Trigonal Pt4CuAl3 from first principles

This crystal was modelled from Rh4CoAl3 (P3m1; itself made from Rh by substitution) by replacing Rh by Pt, then replacing Co by Cu.

Method
VASP relaxed the cell in PBEsol, with PBE PAW potentials (Al, Cu, Pt), a 500 eV cutoff, Gaussian smearing of 0.1 eV. A copy was also relaxed with the machine-learned potential MACE-MPA-0.

Computing times, on virtual CPUs of a shared server
Method | k-points | One run
PBEsol (VASP) | 16×16×3 | 1.8 min on 4 CPUs
MACE-MPA-0 | n/a | under 1 s on 1 CPU
One run is the wall time to compute the 8-atom cell from scratch, at fixed geometry with those k-points, plus any analysis of its bands, orbitals and charges, which differs between methods.

The density of states is a broadened average over interpolated bands, and can be 20% or more from the value at the Fermi level itself.

Properties
Property | PBEsol | MACE-MPA-0
Formation energy (eV/atom) | −0.565 | −0.596
Volume per atom (Å³) | 14.46 | 14.86
Bulk modulus (GPa) | n/a | 167
Density of states at E_F (states/eV per atom) | 0.39 | n/a

It has no band gap in PBEsol, and the states at the Fermi level are mainly Pt d. The force field EAM has no result, as it relaxes the crystal to another structure.

Stability
At 0 K, MACE-MPA-0 finds no imaginary vibration in a supercell of 32 atoms.

Structure
The crystal is trigonal, P3m1 (No. 156), with a = 2.874 Å, c = 16.173 Å. Its sites are Al 1c (2/3, 1/3, 0.1229), 1a (0, 0, 0.3713), 1b (1/3, 2/3, 0.7559); Cu 1a (0, 0, 0.8737); Pt 1b (1/3, 2/3, 0.0031), 1b (1/3, 2/3, 0.2473), 1b (1/3, 2/3, 0.4896), 1c (2/3, 1/3, 0.6363).